Relaxed structures: Sr3AlO4H

In Sr3AlO4H, one O atom in 16 was replaced by N, F or S. All runs used one cell of 36 atoms, in which the atoms and the lattice relaxed.

Sr3AlO4H (I4/mcm), relaxed in r2SCAN:
{"group": "I4/mcm", "cell": {"a": 6.735, "c": 11.178}, "sites": [["Al", "4b", 0, 0.5, 0.25], ["H", "4c", 0, 0, 0], ["O", "16l", 0.1428, 0.3572, 0.3518], ["Sr", "4a", 0, 0, 0.25], ["Sr", "8h", 0.1681, 0.3319, 0]]}

Sr3AlO4H (I4/mcm), relaxed in PBEsol:
{"group": "I4/mcm", "cell": {"a": 6.682, "c": 11.142}, "sites": [["Al", "4b", 0, 0.5, 0.25], ["H", "4c", 0, 0, 0], ["O", "16l", 0.1443, 0.3557, 0.3526], ["Sr", "4a", 0, 0, 0.25], ["Sr", "8h", 0.1677, 0.3323, 0]]}

Sr3AlO4H (I4/mcm), relaxed in r2SCAN+D3(BJ)-ATM:
{"group": "I4/mcm", "cell": {"a": 6.709, "c": 11.155}, "sites": [["Al", "4b", 0, 0.5, 0.25], ["H", "4c", 0, 0, 0], ["O", "16l", 0.1433, 0.3567, 0.3518], ["Sr", "4a", 0, 0, 0.25], ["Sr", "8h", 0.1678, 0.3322, 0]]}

Sr3AlO4H (I4/mcm), relaxed in HSE06:
{"group": "I4/mcm", "cell": {"a": 6.74, "c": 11.155}, "sites": [["Al", "4b", 0, 0.5, 0.25], ["H", "4c", 0, 0, 0], ["O", "16l", 0.1425, 0.3575, 0.352], ["Sr", "4a", 0, 0, 0.25], ["Sr", "8h", 0.1685, 0.3315, 0]]}

N substituting for O in Sr3AlO4H (I4/mcm), 1 in 16, spin-polarized, relaxed in r2SCAN:
36
Lattice="-0.0157 6.7528 0.0275 6.7528 -0.0157 0.0275 -0.0459 -0.0459 -11.2175" pbc="T T T"
O 0.848 2.304 -9.6
O 5.672 4.217 -9.572
O 4.281 0.896 -9.542
O 2.329 5.713 -9.46
Sr 6.689 -0.037 -8.383
Sr 3.347 3.305 -8.383
Al 6.687 3.303 -8.445
Al 3.318 6.702 -8.353
N 0.962 4.346 -7.314
O 2.41 0.954 -7.25
O 5.794 2.409 -7.205
O 4.323 5.779 -7.222
H -0.009 0.011 -5.558
Sr 4.51 1.126 -5.566
Sr 1.143 2.226 -5.586
Sr 5.595 4.511 -5.558
H 3.379 3.359 -5.531
Sr 2.241 5.625 -5.533
O 2.411 0.954 -3.917
O 5.779 2.395 -3.905
O 0.949 4.334 -3.93
O 4.322 5.78 -3.89
Al 3.367 -0.017 -2.781
Sr 6.735 -0.022 -2.778
Al -0.012 3.372 -2.794
Sr 3.363 3.35 -2.778
O 0.953 2.408 -1.657
O 4.325 0.94 -1.641
O 5.777 4.321 -1.63
O 2.388 5.772 -1.619
Sr 2.22 1.116 0.006
Sr 5.594 2.21 0.006
H 3.34 3.355 0.011
Sr 1.111 4.495 0.013
Sr 4.484 5.589 0.033
H 6.724 6.709 0.039

N substituting for O in Sr3AlO4H (I4/mcm), 1 in 16, spin-polarized, relaxed in PBEsol:
36
Lattice="-0.0186 6.6984 0.0284 6.6984 -0.0186 0.0284 -0.0472 -0.0472 -11.1778" pbc="T T T"
O 0.848 2.273 -9.575
O 4.245 0.886 -9.521
O 5.613 4.188 -9.547
O 2.287 5.646 -9.419
Al 6.636 3.278 -8.414
Sr 6.635 -0.053 -8.35
Sr 3.305 3.276 -8.35
Al 3.285 6.643 -8.317
N 0.964 4.322 -7.285
O 2.384 0.959 -7.213
O 5.74 2.381 -7.168
O 4.299 5.724 -7.185
Sr 1.131 2.212 -5.568
H -0.008 0.01 -5.54
Sr 4.471 1.112 -5.544
H 3.35 3.332 -5.512
Sr 5.552 4.471 -5.54
Sr 2.22 5.579 -5.516
O 2.382 0.956 -3.911
O 5.722 2.363 -3.899
O 0.951 4.309 -3.922
O 4.295 5.722 -3.883
Al 3.34 -0.018 -2.771
Sr 6.681 -0.023 -2.77
Al -0.014 3.344 -2.783
Sr 3.336 3.323 -2.77
O 4.3 0.941 -1.626
O 0.953 2.378 -1.642
O 5.718 4.292 -1.613
O 2.357 5.715 -1.601
Sr 2.202 1.104 0.004
Sr 5.549 2.19 0.012
H 3.31 3.327 0.011
Sr 1.095 4.453 0.012
Sr 4.444 5.542 0.032
H 6.667 6.65 0.04

N substituting for O in Sr3AlO4H (I4/mcm), 1 in 16, spin-polarized, relaxed in r2SCAN+D3(BJ)-ATM:
36
Lattice="-0.0161 6.7254 0.0269 6.7254 -0.0161 0.0269 -0.0448 -0.0448 -11.1937" pbc="T T T"
O 0.852 2.295 -9.579
O 5.65 4.206 -9.552
O 4.265 0.895 -9.522
O 2.315 5.686 -9.44
Sr 6.662 -0.037 -8.366
Sr 3.333 3.291 -8.366
Al 6.662 3.291 -8.428
Al 3.303 6.674 -8.336
N 0.962 4.332 -7.297
O 2.396 0.952 -7.235
O 5.767 2.397 -7.192
O 4.307 5.751 -7.208
Sr 4.49 1.12 -5.555
Sr 1.137 2.219 -5.575
H -0.009 0.011 -5.547
H 3.366 3.346 -5.52
Sr 5.574 4.491 -5.548
Sr 2.234 5.605 -5.521
O 2.399 0.954 -3.909
O 5.753 2.382 -3.898
O 0.948 4.319 -3.921
O 4.308 5.754 -3.882
Al 3.354 -0.016 -2.776
Sr 6.708 -0.022 -2.773
Sr 3.349 3.337 -2.773
Al -0.013 3.358 -2.788
O 0.951 2.395 -1.654
O 4.311 0.94 -1.638
O 5.75 4.306 -1.627
O 2.375 5.746 -1.617
Sr 2.213 1.109 0.005
Sr 5.573 2.202 0.006
H 3.328 3.341 0.011
Sr 1.104 4.475 0.013
Sr 4.464 5.568 0.032
H 6.696 6.682 0.038

N substituting for O in Sr3AlO4H (I4/mcm), 1 in 16, spin-polarized, relaxed in HSE06:
36
Lattice="-0.0148 6.7575 0.0277 6.7575 -0.0148 0.0277 -0.0464 -0.0464 -11.1938" pbc="T T T"
O 0.844 2.304 -9.581
O 5.676 4.215 -9.553
O 4.284 0.898 -9.522
O 2.335 5.721 -9.444
Sr 6.691 -0.033 -8.364
Sr 3.353 3.305 -8.364
Al 6.689 3.303 -8.428
Al 3.322 6.708 -8.336
N 0.963 4.349 -7.298
O 2.416 0.955 -7.232
O 5.801 2.414 -7.184
O 4.326 5.787 -7.204
Sr 4.517 1.131 -5.553
Sr 1.147 2.223 -5.573
H -0.009 0.009 -5.547
H 3.381 3.362 -5.519
Sr 5.594 4.518 -5.545
Sr 2.241 5.628 -5.519
O 2.415 0.951 -3.911
O 5.785 2.399 -3.897
O 0.947 4.333 -3.926
O 4.323 5.786 -3.884
Al 3.369 -0.017 -2.775
Sr 6.738 -0.023 -2.771
Al -0.012 3.374 -2.788
Sr 3.363 3.352 -2.771
O 0.953 2.413 -1.652
O 4.325 0.939 -1.635
O 5.785 4.324 -1.625
O 2.392 5.778 -1.613
Sr 2.219 1.12 0.006
Sr 5.596 2.21 0.005
H 3.342 3.358 0.01
Sr 1.116 4.502 0.014
Sr 4.491 5.59 0.034
H 6.729 6.714 0.038

F substituting for O in Sr3AlO4H (I4/mcm), 1 in 16, relaxed in r2SCAN:
36
Lattice="-0.0332 6.7799 0.0077 6.7799 -0.0332 0.0077 -0.0126 -0.0126 -11.2238" pbc="T T T"
H 6.761 -0.024 -11.192
H 3.382 3.354 -11.192
O 4.35 0.943 -9.503
O 0.979 2.442 -9.543
O 5.815 4.352 -9.535
O 2.368 5.775 -9.528
Sr 6.734 0.027 -8.459
Sr 3.434 3.328 -8.459
Al 6.726 3.32 -8.478
Al 3.327 6.734 -8.388
F 0.965 4.371 -7.398
O 2.389 0.907 -7.261
O 4.28 5.762 -7.253
O 5.873 2.466 -7.225
H 3.322 3.365 -5.654
Sr 4.543 1.136 -5.599
H 6.738 6.695 -5.646
Sr 1.144 2.167 -5.548
Sr 5.541 4.517 -5.54
Sr 2.242 5.648 -5.531
O 0.922 4.328 -3.998
O 2.425 0.927 -3.924
O 5.79 2.384 -3.915
O 4.3 5.799 -3.916
Sr 6.751 -0.02 -2.786
Sr 3.387 3.345 -2.786
Al -0.013 3.394 -2.81
Al 3.346 6.753 -2.773
O 0.954 2.436 -1.67
O 5.81 4.328 -1.662
O 4.334 0.928 -1.639
O 2.386 5.793 -1.643
Sr 2.229 1.138 -0.005
Sr 5.609 2.203 -0.044
Sr 1.132 4.538 -0.014
Sr 4.512 5.602 0.003

F substituting for O in Sr3AlO4H (I4/mcm), 1 in 16, relaxed in PBEsol:
36
Lattice="-0.0252 6.7372 0.0093 6.7372 -0.0252 0.0093 -0.0154 -0.0154 -11.1803" pbc="T T T"
O 4.32 0.939 -9.493
O 0.977 2.412 -9.53
O 5.768 4.333 -9.521
O 2.347 5.728 -9.503
Sr 6.675 0.045 -8.439
Sr 3.426 3.294 -8.439
Al 6.687 3.306 -8.441
Al 3.308 6.69 -8.354
F 0.958 4.339 -7.313
O 2.375 0.924 -7.218
O 5.814 2.433 -7.195
O 4.28 5.731 -7.208
Sr 4.511 1.13 -5.573
Sr 1.137 2.171 -5.531
H 3.321 3.347 -5.544
Sr 5.527 4.493 -5.521
Sr 2.243 5.624 -5.505
H 6.703 6.677 -5.535
O 0.933 4.315 -3.983
O 2.394 0.928 -3.922
O 5.753 2.371 -3.916
O 4.284 5.75 -3.912
Sr 6.712 -0.014 -2.786
Sr 3.367 3.331 -2.786
Al -0.009 3.372 -2.799
Al 3.331 6.712 -2.764
O 0.958 2.408 -1.655
O 4.318 0.937 -1.634
O 5.764 4.314 -1.646
O 2.37 5.751 -1.626
H 6.728 -0.008 0.007
Sr 2.22 1.125 -0.011
Sr 5.582 2.201 -0.046
H 3.373 3.347 0.007
Sr 1.123 4.505 -0.011
Sr 4.481 5.576 -0.002

F substituting for O in Sr3AlO4H (I4/mcm), 1 in 16, relaxed in r2SCAN+D3(BJ)-ATM:
36
Lattice="-0.0333 6.7516 0.0077 6.7516 -0.0333 0.0077 -0.0126 -0.0126 -11.201" pbc="T T T"
H 6.733 -0.025 -11.168
H 3.367 3.341 -11.168
O 4.335 0.942 -9.484
O 0.977 2.428 -9.523
O 5.787 4.336 -9.516
O 2.355 5.748 -9.508
Al 6.697 3.305 -8.46
Sr 6.705 0.024 -8.439
Sr 3.416 3.313 -8.439
Al 3.314 6.706 -8.372
F 0.963 4.355 -7.383
O 2.377 0.908 -7.248
O 5.845 2.452 -7.209
O 4.267 5.736 -7.24
H 3.306 3.351 -5.651
Sr 4.521 1.129 -5.587
H 6.711 6.665 -5.643
Sr 1.136 2.16 -5.537
Sr 5.519 4.496 -5.529
Sr 2.232 5.625 -5.523
O 0.921 4.314 -3.987
O 2.414 0.927 -3.915
O 5.763 2.371 -3.907
O 4.286 5.773 -3.907
Sr 6.727 -0.022 -2.78
Sr 3.371 3.334 -2.78
Al -0.013 3.379 -2.803
Al 3.333 6.726 -2.767
O 0.953 2.423 -1.665
O 5.782 4.312 -1.658
O 4.319 0.927 -1.633
O 2.373 5.766 -1.641
Sr 2.222 1.132 -0.005
Sr 5.589 2.196 -0.042
Sr 1.125 4.518 -0.012
Sr 4.491 5.581 0.003

S substituting for O in Sr3AlO4H (I4/mcm), 1 in 16, relaxed in r2SCAN:
36
Lattice="0.0334 6.8609 0.056 6.8609 0.0334 0.056 -0.0935 -0.0935 -11.2726" pbc="T T T"
Sr 1.088 4.501 -11.191
O 0.712 2.195 -9.683
O 5.642 4.16 -9.627
O 2.508 5.922 -9.649
O 4.365 0.952 -9.526
Al 6.651 3.237 -8.536
Sr 6.624 0.122 -8.441
Sr 3.535 3.21 -8.441
Al 3.391 6.804 -8.361
S 1.105 4.519 -7.429
O 2.477 0.991 -7.261
O 5.809 2.395 -7.244
O 4.439 5.924 -7.205
Sr 1.162 2.216 -5.552
H -0.015 -0.006 -5.486
Sr 4.59 1.176 -5.529
Sr 5.663 4.609 -5.496
H 3.441 3.432 -5.43
Sr 2.372 5.785 -5.374
O 2.474 0.981 -3.898
O 5.901 2.487 -3.874
O 0.979 4.393 -3.908
O 4.429 5.921 -3.842
Al 3.414 0 -2.751
Al 0.007 3.421 -2.786
Sr 3.367 3.397 -2.739
Sr 6.844 6.814 -2.683
O 0.986 2.467 -1.651
O 4.37 0.956 -1.619
O 5.914 4.433 -1.595
O 2.455 5.869 -1.612
Sr 2.251 1.138 0.015
Sr 5.685 2.272 -0.047
H 3.387 3.408 0.018
Sr 4.585 5.698 0.071
H 6.855 6.834 0.075

S substituting for O in Sr3AlO4H (I4/mcm), 1 in 16, relaxed in PBEsol:
36
Lattice="0.0284 6.8002 0.0557 6.8002 0.0284 0.0557 -0.0924 -0.0924 -11.2381" pbc="T T T"
Sr 1.073 4.459 -11.161
O 0.721 2.17 -9.659
O 5.585 4.135 -9.604
O 2.466 5.852 -9.633
O 4.329 0.943 -9.503
Al 6.598 3.212 -8.508
Sr 6.556 0.113 -8.416
Sr 3.499 3.17 -8.416
Al 3.344 6.73 -8.332
S 1.113 4.499 -7.398
O 2.448 0.993 -7.228
O 5.753 2.367 -7.209
O 4.407 5.862 -7.172
H -0.013 -0.012 -5.472
Sr 4.546 1.16 -5.515
Sr 1.148 2.201 -5.541
Sr 5.615 4.563 -5.485
H 3.403 3.402 -5.416
Sr 2.349 5.734 -5.349
O 2.443 0.983 -3.894
O 5.835 2.449 -3.874
O 0.976 4.362 -3.906
O 4.397 5.858 -3.838
Al 0.002 3.388 -2.779
Al 3.385 -0.001 -2.742
Sr 3.341 3.364 -2.731
Sr 6.778 6.756 -2.676
O 4.342 0.956 -1.605
O 0.981 2.431 -1.638
O 5.846 4.396 -1.582
O 2.419 5.805 -1.599
Sr 2.232 1.123 0.014
Sr 5.636 2.25 -0.04
H 3.358 3.374 0.017
Sr 4.538 5.646 0.069
H 6.788 6.772 0.073

S substituting for O in Sr3AlO4H (I4/mcm), 1 in 16, relaxed in r2SCAN+D3(BJ)-ATM:
36
Lattice="0.0314 6.8286 0.0536 6.8286 0.0314 0.0536 -0.0892 -0.0892 -11.253" pbc="T T T"
Sr 1.082 4.481 -11.176
O 0.724 2.193 -9.666
O 5.623 4.154 -9.613
O 2.489 5.887 -9.634
O 4.346 0.947 -9.515
Al 6.626 3.227 -8.523
Sr 6.602 0.116 -8.433
Sr 3.515 3.204 -8.433
Al 3.372 6.77 -8.35
S 1.105 4.504 -7.409
O 2.459 0.988 -7.251
O 5.782 2.383 -7.235
O 4.418 5.889 -7.198
H -0.015 -0.006 -5.477
Sr 4.567 1.168 -5.527
Sr 1.154 2.208 -5.545
Sr 5.638 4.584 -5.492
H 3.424 3.415 -5.424
Sr 2.361 5.76 -5.363
O 2.459 0.98 -3.89
O 5.868 2.47 -3.871
O 0.976 4.375 -3.902
O 4.41 5.889 -3.837
Al 0.006 3.404 -2.783
Al 3.401 0.002 -2.747
Sr 3.365 3.386 -2.737
Sr 6.816 6.795 -2.683
O 4.356 0.957 -1.619
O 0.978 2.446 -1.649
O 5.876 4.408 -1.596
O 2.442 5.84 -1.611
Sr 2.244 1.131 0.013
Sr 5.66 2.261 -0.047
H 3.372 3.392 0.018
Sr 4.561 5.674 0.066
H 6.822 6.802 0.071

S substituting for O in Sr3AlO4H (I4/mcm), 1 in 16, relaxed in HSE06:
36
Lattice="0.035 6.8715 0.0601 6.8715 0.035 0.0601 -0.1007 -0.1007 -11.2415" pbc="T T T"
Sr 1.089 4.507 -11.151
O 0.692 2.181 -9.657
O 5.635 4.145 -9.597
O 2.52 5.938 -9.622
O 4.373 0.954 -9.49
Al 6.651 3.232 -8.511
Al 3.362 -0.056 -8.39
Sr 6.612 0.128 -8.404
Sr 3.546 3.194 -8.404
S 1.104 4.522 -7.419
O 2.487 0.994 -7.234
O 5.817 2.399 -7.21
O 4.447 5.94 -7.174
H -0.016 -0.009 -5.472
Sr 4.6 1.182 -5.498
Sr 1.166 2.216 -5.536
Sr 5.669 4.619 -5.475
H 3.444 3.438 -5.412
Sr 2.374 5.792 -5.361
O 2.479 0.977 -3.89
O 5.916 2.498 -3.86
O 0.98 4.399 -3.899
O 4.43 5.932 -3.83
Al 0.009 3.427 -2.777
Al 3.415 -0.003 -2.742
Sr 3.349 3.401 -2.726
Sr 6.855 6.802 -2.666
O 4.368 0.95 -1.607
O 0.993 2.482 -1.643
O 5.935 4.446 -1.583
O 2.457 5.876 -1.603
Sr 2.248 1.141 0.018
Sr 5.691 2.272 -0.047
H 3.388 3.411 0.018
Sr 4.594 5.701 0.078
H 6.865 6.841 0.078
